Relaxed structures: BaS2

In BaS2, every Ba atom was replaced by Ca or Sr. Each began in the structure of BaS2, and the atoms and the lattice relaxed within its symmetry.

SrS2 (I4/mcm), relaxed in LDA (SIESTA):
{"group": "I4/mcm", "cell": {"a": 5.973, "c": 7.546}, "sites": [["S", "8h", 0.1259, 0.3741, 0], ["Sr", "4a", 0, 0, 0.25]]}

CaS2 (I4/mcm), held on the lattice of BaS2, relaxed in r2SCAN (VASP):
{"group": "I4/mcm", "cell": {"a": 6.363, "c": 8.207}, "sites": [["Ca", "4a", 0, 0, 0.25], ["S", "8h", 0.1192, 0.3808, 0]]}

CaS2 (I4/mcm), held on the lattice of BaS2, relaxed in PBEsol (Quantum ESPRESSO):
{"group": "I4/mcm", "cell": {"a": 6.26, "c": 8.144}, "sites": [["Ca", "4a", 0, 0, 0.25], ["S", "8h", 0.1217, 0.3783, 0]]}

CaS2 (I4/mcm), held on the lattice of BaS2, relaxed in LDA (SIESTA):
{"group": "I4/mcm", "cell": {"a": 6.194, "c": 8.097}, "sites": [["Ca", "4a", 0, 0, 0.25], ["S", "8h", 0.1243, 0.3757, 0]]}
